Relaxed structures: CoNi2Cu2

In CoNi2Cu2, every Co atom was replaced by Al or Ir. Each began in the structure of CoNi2Cu2, and the atoms and the lattice relaxed within its symmetry.

CoNi2Cu2 (R-3m), spin-polarized, relaxed in revPBE (SIESTA):
{"group": "R-3m", "cell": {"a": 2.534, "c": 31.146}, "sites": [["Co", "3b", 0, 0, 0.5], ["Cu", "6c", 0, 0, 0.2989], ["Ni", "6c", 0, 0, 0.1021]]}

AlNi2Cu2 (R-3m), relaxed in revPBE (SIESTA):
{"group": "R-3m", "cell": {"a": 2.638, "c": 30.398}, "sites": [["Al", "3b", 0, 0, 0.5], ["Cu", "6c", 0, 0, 0.299], ["Ni", "6c", 0, 0, 0.1025]]}

IrNi2Cu2 (R-3m), relaxed in revPBE (SIESTA):
{"group": "R-3m", "cell": {"a": 2.631, "c": 31.182}, "sites": [["Cu", "6c", 0, 0, 0.2996], ["Ir", "3b", 0, 0, 0.5], ["Ni", "6c", 0, 0, 0.0993]]}

IrNi2Cu2 (R-3m), held on the lattice of CoNi2Cu2, relaxed in PBEsol (VASP):
{"group": "R-3m", "cell": {"a": 2.471, "c": 30.431}, "sites": [["Cu", "6c", 0, 0, 0.3003], ["Ir", "3b", 0, 0, 0.5], ["Ni", "6c", 0, 0, 0.098]]}

IrNi2Cu2 (R-3m), held on the lattice of CoNi2Cu2, relaxed in revPBE (SIESTA):
{"group": "R-3m", "cell": {"a": 2.534, "c": 31.144}, "sites": [["Cu", "6c", 0, 0, 0.2999], ["Ir", "3b", 0, 0, 0.5], ["Ni", "6c", 0, 0, 0.0987]]}
